Relaxed structures: Pt7Al

In Pt7Al, one Al atom in 4 was replaced by Ga, Ge or Hg. All runs used one cell of 32 atoms, in which the atoms and the lattice relaxed.

Pt7Al (Fm-3m), relaxed in BEEF-vdW (VASP):
{"group": "Fm-3m", "cell": {"a": 7.94}, "sites": [["Al", "4b", 0, 0, 0.5], ["Pt", "4a", 0, 0, 0], ["Pt", "24d", 0, 0.25, 0.25]]}

Ga substituting for Al in Pt7Al (Fm-3m), 1 in 4, relaxed in r2SCAN (our DFT code):
{"group": "Pm-3m", "cell": {"a": 7.842}, "sites": [["Al", "3d", 0, 0, 0.5], ["Ga", "1b", 0.5, 0.5, 0.5], ["Pt", "1a", 0, 0, 0], ["Pt", "3c", 0, 0.5, 0.5], ["Pt", "12i", 0, 0.2493, 0.2493], ["Pt", "12j", 0.2483, 0.2483, 0.5]]}

Ga substituting for Al in Pt7Al (Fm-3m), 1 in 4, relaxed in PBEsol (our DFT code):
{"group": "Pm-3m", "cell": {"a": 7.803}, "sites": [["Al", "3d", 0, 0, 0.5], ["Ga", "1b", 0.5, 0.5, 0.5], ["Pt", "1a", 0, 0, 0], ["Pt", "3c", 0, 0.5, 0.5], ["Pt", "12i", 0, 0.2493, 0.2493], ["Pt", "12j", 0.2485, 0.2485, 0.5]]}

Ga substituting for Al in Pt7Al (Fm-3m), 1 in 4, relaxed in BEEF-vdW (VASP):
{"group": "Pm-3m", "cell": {"a": 7.946}, "sites": [["Al", "3d", 0, 0, 0.5], ["Ga", "1b", 0.5, 0.5, 0.5], ["Pt", "1a", 0, 0, 0], ["Pt", "3c", 0, 0.5, 0.5], ["Pt", "12i", 0, 0.2492, 0.2492], ["Pt", "12j", 0.2478, 0.2478, 0.5]]}

Ga substituting for Al in Pt7Al (Fm-3m), 1 in 4, relaxed in r2SCAN+SOC (our DFT code):
{"group": "Pm-3m", "cell": {"a": 7.841}, "sites": [["Al", "3d", 0, 0, 0.5], ["Ga", "1b", 0.5, 0.5, 0.5], ["Pt", "1a", 0, 0, 0], ["Pt", "3c", 0, 0.5, 0.5], ["Pt", "12i", 0, 0.2494, 0.2494], ["Pt", "12j", 0.2484, 0.2484, 0.5]]}

Ga substituting for Al in Pt7Al (Fm-3m), 1 in 4, relaxed in HSE06 (our DFT code):
{"group": "Pm-3m", "cell": {"a": 7.819}, "sites": [["Al", "3d", 0, 0, 0.5], ["Ga", "1b", 0.5, 0.5, 0.5], ["Pt", "1a", 0, 0, 0], ["Pt", "3c", 0, 0.5, 0.5], ["Pt", "12i", 0, 0.2491, 0.2491], ["Pt", "12j", 0.2482, 0.2482, 0.5]]}

Ge substituting for Al in Pt7Al (Fm-3m), 1 in 4, relaxed in r2SCAN (our DFT code):
{"group": "Pm-3m", "cell": {"a": 7.848}, "sites": [["Al", "3d", 0, 0, 0.5], ["Ge", "1b", 0.5, 0.5, 0.5], ["Pt", "1a", 0, 0, 0], ["Pt", "3c", 0, 0.5, 0.5], ["Pt", "12i", 0, 0.2491, 0.2491], ["Pt", "12j", 0.2473, 0.2473, 0.5]]}

Ge substituting for Al in Pt7Al (Fm-3m), 1 in 4, relaxed in PBEsol (our DFT code):
{"group": "Pm-3m", "cell": {"a": 7.809}, "sites": [["Al", "3d", 0, 0, 0.5], ["Ge", "1b", 0.5, 0.5, 0.5], ["Pt", "1a", 0, 0, 0], ["Pt", "3c", 0, 0.5, 0.5], ["Pt", "12i", 0, 0.2492, 0.2492], ["Pt", "12j", 0.2476, 0.2476, 0.5]]}

Ge substituting for Al in Pt7Al (Fm-3m), 1 in 4, relaxed in BEEF-vdW (VASP):
{"group": "Pm-3m", "cell": {"a": 7.951}, "sites": [["Al", "3d", 0, 0, 0.5], ["Ge", "1b", 0.5, 0.5, 0.5], ["Pt", "1a", 0, 0, 0], ["Pt", "3c", 0, 0.5, 0.5], ["Pt", "12i", 0, 0.249, 0.249], ["Pt", "12j", 0.2468, 0.2468, 0.5]]}

Ge substituting for Al in Pt7Al (Fm-3m), 1 in 4, relaxed in r2SCAN+SOC (our DFT code):
{"group": "Pm-3m", "cell": {"a": 7.847}, "sites": [["Al", "3d", 0, 0, 0.5], ["Ge", "1b", 0.5, 0.5, 0.5], ["Pt", "1a", 0, 0, 0], ["Pt", "3c", 0, 0.5, 0.5], ["Pt", "12i", 0, 0.2491, 0.2491], ["Pt", "12j", 0.2473, 0.2473, 0.5]]}

Ge substituting for Al in Pt7Al (Fm-3m), 1 in 4, relaxed in HSE06 (our DFT code):
{"group": "Pm-3m", "cell": {"a": 7.824}, "sites": [["Al", "3d", 0, 0, 0.5], ["Ge", "1b", 0.5, 0.5, 0.5], ["Pt", "1a", 0, 0, 0], ["Pt", "3c", 0, 0.5, 0.5], ["Pt", "12i", 0, 0.249, 0.249], ["Pt", "12j", 0.2475, 0.2475, 0.5]]}

Hg substituting for Al in Pt7Al (Fm-3m), 1 in 4, relaxed in r2SCAN (our DFT code):
{"group": "Pm-3m", "cell": {"a": 7.869}, "sites": [["Al", "3d", 0, 0, 0.5], ["Hg", "1b", 0.5, 0.5, 0.5], ["Pt", "1a", 0, 0, 0], ["Pt", "3c", 0, 0.5, 0.5], ["Pt", "12i", 0, 0.2485, 0.2485], ["Pt", "12j", 0.2431, 0.2431, 0.5]]}

Hg substituting for Al in Pt7Al (Fm-3m), 1 in 4, relaxed in PBEsol (our DFT code):
{"group": "Pm-3m", "cell": {"a": 7.828}, "sites": [["Al", "3d", 0, 0, 0.5], ["Hg", "1b", 0.5, 0.5, 0.5], ["Pt", "1a", 0, 0, 0], ["Pt", "3c", 0, 0.5, 0.5], ["Pt", "12i", 0, 0.2487, 0.2487], ["Pt", "12j", 0.2438, 0.2438, 0.5]]}

Hg substituting for Al in Pt7Al (Fm-3m), 1 in 4, relaxed in BEEF-vdW (VASP):
{"group": "Pm-3m", "cell": {"a": 7.976}, "sites": [["Al", "3d", 0, 0, 0.5], ["Hg", "1b", 0.5, 0.5, 0.5], ["Pt", "1a", 0, 0, 0], ["Pt", "3c", 0, 0.5, 0.5], ["Pt", "12i", 0, 0.2483, 0.2483], ["Pt", "12j", 0.2423, 0.2423, 0.5]]}

Hg substituting for Al in Pt7Al (Fm-3m), 1 in 4, relaxed in r2SCAN+SOC (our DFT code):
{"group": "Pm-3m", "cell": {"a": 7.867}, "sites": [["Al", "3d", 0, 0, 0.5], ["Hg", "1b", 0.5, 0.5, 0.5], ["Pt", "1a", 0, 0, 0], ["Pt", "3c", 0, 0.5, 0.5], ["Pt", "12i", 0, 0.2487, 0.2487], ["Pt", "12j", 0.2434, 0.2434, 0.5]]}

Hg substituting for Al in Pt7Al (Fm-3m), 1 in 4, relaxed in HSE06 (our DFT code):
{"group": "Pm-3m", "cell": {"a": 7.845}, "sites": [["Al", "3d", 0, 0, 0.5], ["Hg", "1b", 0.5, 0.5, 0.5], ["Pt", "1a", 0, 0, 0], ["Pt", "3c", 0, 0.5, 0.5], ["Pt", "12i", 0, 0.2483, 0.2483], ["Pt", "12j", 0.2433, 0.2433, 0.5]]}
